Tetragonal Sr2Ni4Cu2P5 from first principles

The starting structure is that of Sr2Cu6P5 (I4/mmm), with the Cu on one of its sites replaced by Ni.

Method
VASP relaxed the atoms and the lattice in PBE, with PBE PAW potentials (P, Ni_pv, Cu, Sr_sv), a 520 eV cutoff, Gaussian smearing of 0.1 eV and 7×7×7 k-points along the computed cell's own vectors. The spins are collinear and spin–orbit coupling is left out, so no moment has an orbital part. An atom's moment is the part within a sphere round it, so the atoms' moments needn't add up to the cell's.

Computing times, on virtual CPUs of a shared Intel Xeon server
Method | k-points | Work | Runs | Total CPU time
PBE (VASP) | 7×7×7 | 1 cell of 13 atoms, relaxed | 7 | 5.5 h
A total includes any relaxation, mostly from another method's geometry, and further runs for band edges, spin states, other properties or references, whose cells and meshes can differ.

The PBE formation energy is against the pure elements, each relaxed by the same method, and has no fitted corrections. In a test on known compounds, such values lay typically 0.05 eV per atom from measured enthalpies, and over 0.18 in one case of ten. It doesn't show whether the crystal is stable against other compounds.

Results
Property | Method and value
Net spin moment of the 13-atom cell | PBE gives 0.00 μB
Formation energy | PBE gives −0.618 eV/atom
Volume | PBE gives 15.16 Å³ per atom

In PBE the state given has no atom with a moment of 0.1 μB or more, and no gap or one of under 0.1 eV. Its spins started with sizes of 1.5 μB on Ni. The crystal was first relaxed from a start with parallel spins, and two other patterns of signs were then tried at that geometry. Both ended with much the same moments as the first. An order that wasn't tried may lie lower. The relaxation kept the symmetry of the atoms and their starting spins. Any distortions of under 0.02 Å were then averaged out.

Structure
The crystal is tetragonal (I4/mmm). Its 13-atom cell in JSON:
{"lattice_angstrom": [[0.0, -3.9843, 0.0], [-3.9843, 0.0, 0.0], [1.9921, -1.9921, -12.416]], "species": ["P", "P", "P", "P", "P", "Ni", "Ni", "Ni", "Ni", "Cu", "Cu", "Sr", "Sr"], "fractional": [[0.5, 0.5, 0.0], [0.9053, 0.0947, 0.1894], [0.0947, 0.9053, 0.8106], [0.8047, 0.1953, 0.3906], [0.1953, 0.8047, 0.6094], [0.4498, 0.0502, 0.1005], [0.9498, 0.5502, 0.1005], [0.5502, 0.9498, 0.8995], [0.0502, 0.4498, 0.8995], [0.75, 0.75, 0.5], [0.25, 0.25, 0.5], [0.6489, 0.3511, 0.7021], [0.3511, 0.6489, 0.2979]]}

Spin moments in μB, in the same order of atoms:
PBE: 0.00 0.00 0.00 0.00 0.00 0.00 0.00 0.00 0.00 0.00 0.00 0.00 0.00